Orthorhombic CsLiTe from first principles

This crystal was built from NaLiTe (Pnma) by replacing Na by Cs.

Method
r2SCAN: meta-GGA DFT (our DFT code), gave the structure
HSE06: hybrid DFT (VASP), at the r2SCAN geometry
PBEsol: plane-wave DFT (our DFT code), relaxed for itself
PET-OMat-S: machine-learned potential, relaxed for itself

Computing times, on virtual CPUs of a shared Intel Xeon server
Method | k-points | One run
r2SCAN (our DFT code) | 3×5×3 | 2.1 min on 1 CPU
PBEsol (our DFT code) | 3×5×3 | 63 s on 1 CPU
r2SCAN+SOC (our DFT code) | 3×5×3 | 2.7 min on 2 CPUs
HISS (our DFT code) | 2×3×2 | 93 s on 2 CPUs
HSE06 (VASP) | 2×3×2 | not given
PET-OMat-S | n/a | under 1 s on 1 CPU
One run is the wall time to compute the 12-atom cell from scratch, at fixed geometry with those k-points, plus any analysis of its bands, orbitals and charges, which differs between methods.

The cell's proportions changed by 23% as it relaxed. Spin-orbit coupling is left out of the properties listed below, though the crystal holds Te.

Structure
data_CsLiTe
_symmetry_space_group_name_H-M 'Pnma'
_symmetry_Int_Tables_number 62
_cell_length_a 8.945
_cell_length_b 4.874
_cell_length_c 11.08
_cell_angle_alpha 90
_cell_angle_beta 90
_cell_angle_gamma 90
loop_
_atom_site_label
_atom_site_fract_x
_atom_site_fract_y
_atom_site_fract_z
Li1 0.0994 0.25 0.4892
Cs1 0.0004 0.25 0.8089
Te1 0.2997 0.25 0.0646

Properties
Band gap (eV): r2SCAN gives 2.78, HSE06 gives 3.07, PBEsol gives 2.29
Formation energy (eV/atom): r2SCAN gives −1.243, PBEsol gives −1.044, PET-OMat-S gives −1.067
Volume per atom (Å³): r2SCAN gives 40.25, PBEsol gives 38.03, PET-OMat-S gives 41.06
Mean static permittivity: r2SCAN gives 7.5, PBEsol gives 8.3
Bulk modulus (GPa): PBEsol gives 13, PET-OMat-S gives 11
Harmonic-mean electron mass (m_e): r2SCAN gives 0.316, PBEsol gives 0.280
Long-wavelength refractive index: r2SCAN gives 1.93, PBEsol gives 2.06
Shear modulus (GPa): PBEsol gives 7, PET-OMat-S gives 7

In r2SCAN the gap is direct; the valence edge is mainly Te p.

Stability
At 0 K, r2SCAN finds no imaginary vibration at the zone centre.